TiMo3Se6Te2 (Cm)

TiMo3Se6Te2 was modelled from NbMo3Se6Te2 (Cm; itself made from MoSe2 by substitution) by replacing Nb by Ti.

Method
Structure relaxed by r2SCAN+D3(BJ) in the program VASP. Relaxed separately: rev-vdW-DF2 (VASP).

Computing times, on virtual CPUs of a shared AMD EPYC server
Method | k-points | One run
r2SCAN+D3(BJ) (VASP) | 9×6×9 | 5.4 min on 16 CPUs
rev-vdW-DF2 (VASP) | 9×6×9 | 3.8 min on 16 CPUs
One run is the wall time to compute the 12-atom cell from scratch, at fixed geometry with those k-points, plus any analysis of its bands, orbitals and charges, which differs between methods.

The density of states is a broadened average over interpolated bands, and can be 20% or more from the value at the Fermi level itself.

Structure
{"space_group": "Cm (No. 8)", "abc_angstrom": [27.492, 3.342, 5.904], "angles": [90, 102.1, 90], "sites": [["Se", "2a", 0.9367, 0, 0.6022], ["Se", "2a", 0.8148, 0, 0.4833], ["Se", "2a", 0.5628, 0, 0.8919], ["Se", "2a", 0.4364, 0, 0.1004], ["Se", "2a", 0.1822, 0, 0.5178], ["Se", "2a", 0.3152, 0, 0.9818], ["Ti", "2a", 0.1227, 0, 0.8034], ["Mo", "2a", 0.8758, 0, 0.2103], ["Mo", "2a", 0.6247, 0, 0.2809], ["Mo", "2a", 0.3758, 0, 0.7091], ["Te", "2a", 0.6981, 0, 0.0338], ["Te", "2a", 0.0549, 0, 0.385]]}

Properties
Property | r2SCAN+D3(BJ) | rev-vdW-DF2
Formation energy (eV/atom) | −0.692 | −0.622
Volume per atom (Å³) | 22.10 | 22.06
Density of states within 0.4 eV of E_F (states/eV per atom) | 0.28 | 0.35

It has no band gap in r2SCAN+D3(BJ), and the states at the Fermi level are mainly Mo d and Ti d.